Relaxed structures: TiNbSi2

In TiNbSi2, every Ti atom was replaced by Zr or Hf. Each began in the structure of TiNbSi2, and the atoms and the lattice relaxed within its symmetry.

ZrNbSi2 (Pmm2), held on the lattice of TiNbSi2, relaxed in PBEsol (VASP):
{"group": "Pmm2", "cell": {"a": 3.525, "b": 3.772, "c": 4.463}, "sites": [["Nb", "1a", 0, 0, 0.9491], ["Si", "1b", 0, 0.5, 0.4495], ["Si", "1d", 0.5, 0.5, 0.9493], ["Zr", "1c", 0.5, 0, 0.4491]]}
